Relaxed structures: Al4Se3Te3

In Al4Se3Te3, every Al atom was replaced by Sc or Ga. Each began in the structure of Al4Se3Te3, and the atoms and the lattice relaxed within its symmetry.

Sc4Se3Te3 (P2/m), relaxed in PBE+D3(BJ) (GPAW):
{"group": "P2/m", "cell": {"a": 6.791, "b": 3.93, "c": 9.851, "beta": 101.06}, "sites": [["Sc", "2m", 0.391, 0, 0.1859], ["Sc", "2n", 0.1146, 0.5, 0.8081], ["Se", "1e", 0.5, 0.5, 0], ["Se", "2n", 0.2604, 0.5, 0.3201], ["Te", "1a", 0, 0, 0], ["Te", "2m", 0.2335, 0, 0.6382]]}

Ga4Se3Te3 (P2/m), unstable to distortion according to a learned potential, relaxed in PBE+D3(BJ) (GPAW):
{"group": "P2/m", "cell": {"a": 6.744, "b": 3.89, "c": 9.136, "beta": 102.17}, "sites": [["Ga", "2m", 0.3958, 0, 0.1922], ["Ga", "2n", 0.0936, 0.5, 0.7926], ["Se", "1e", 0.5, 0.5, 0], ["Se", "2n", 0.2781, 0.5, 0.3372], ["Te", "1a", 0, 0, 0], ["Te", "2m", 0.2256, 0, 0.6352]]}

Ga4Se3Te3 (P2/m), held on the lattice of Al4Se3Te3, relaxed in PBE+D3(BJ) (GPAW):
{"group": "P2/m", "cell": {"a": 6.605, "b": 3.82, "c": 9.57, "beta": 101.51}, "sites": [["Ga", "2m", 0.3952, 0, 0.1887], ["Ga", "2n", 0.0983, 0.5, 0.7988], ["Se", "1e", 0.5, 0.5, 0], ["Se", "2n", 0.2742, 0.5, 0.3279], ["Te", "1a", 0, 0, 0], ["Te", "2m", 0.2284, 0, 0.6422]]}
